Tetragonal TiMoCo6 from first principles

TiMoCo6 was built from TaMoCo6 (P4/mmm; itself made from TaCo3 by substitution) by replacing Ta by Ti.

Method
PBEsol: plane-wave DFT (GPAW), gave the structure
SevenNet-0: machine-learned potential, relaxed for itself
r2SCAN: meta-GGA DFT (VASP), at the PBEsol geometry
PBE: plane-wave DFT (VASP), relaxed for itself

Computing times, on virtual CPUs of a shared server
Method | k-points | One run
PBEsol (GPAW) | 7×7×10 | 66 s on 8 CPUs
PBE (VASP) | 7×7×10 | not given
r2SCAN (VASP) | 7×7×10 | not given
SevenNet-0 | n/a | under 1 s on 1 CPU
One run is the wall time to compute the 8-atom cell from scratch, at fixed geometry with those k-points, plus any analysis of its bands, orbitals and charges, which differs between methods.

The density of states is a broadened average over interpolated bands, and can be 20% or more from the value at the Fermi level itself. The properties listed below are for a state with no moment on Co.

Properties
Property | Method and value
Formation energy (eV/atom) | PBEsol gives −0.205, SevenNet-0 gives −0.166, PBE gives −0.164
Volume per atom (Å³) | PBEsol gives 11.07, SevenNet-0 gives 11.63, PBE gives 11.42
Bulk modulus (GPa) | SevenNet-0 gives 193
Density of states at E_F (states/eV per atom) | PBEsol gives 0.93, r2SCAN gives 0.69, PBE gives 0.98

It has no band gap in PBEsol, and the states at the Fermi level are mainly Co d. The force field EAM disagrees on the volume per atom, giving 12.47 Å³.

Stability
At 0 K, SevenNet-0 finds no imaginary vibration in a supercell of 64 atoms.

Structure
data_TiMoCo6
_symmetry_space_group_name_H-M 'P4/mmm'
_symmetry_Int_Tables_number 123
_cell_length_a 4.998
_cell_length_b 4.998
_cell_length_c 3.545
_cell_angle_alpha 90
_cell_angle_beta 90
_cell_angle_gamma 90
loop_
_atom_site_label
_atom_site_fract_x
_atom_site_fract_y
_atom_site_fract_z
Co1 0 0.5 0
Co2 0.2483 0.2483 0.5
Mo1 0 0 0
Ti1 0.5 0.5 0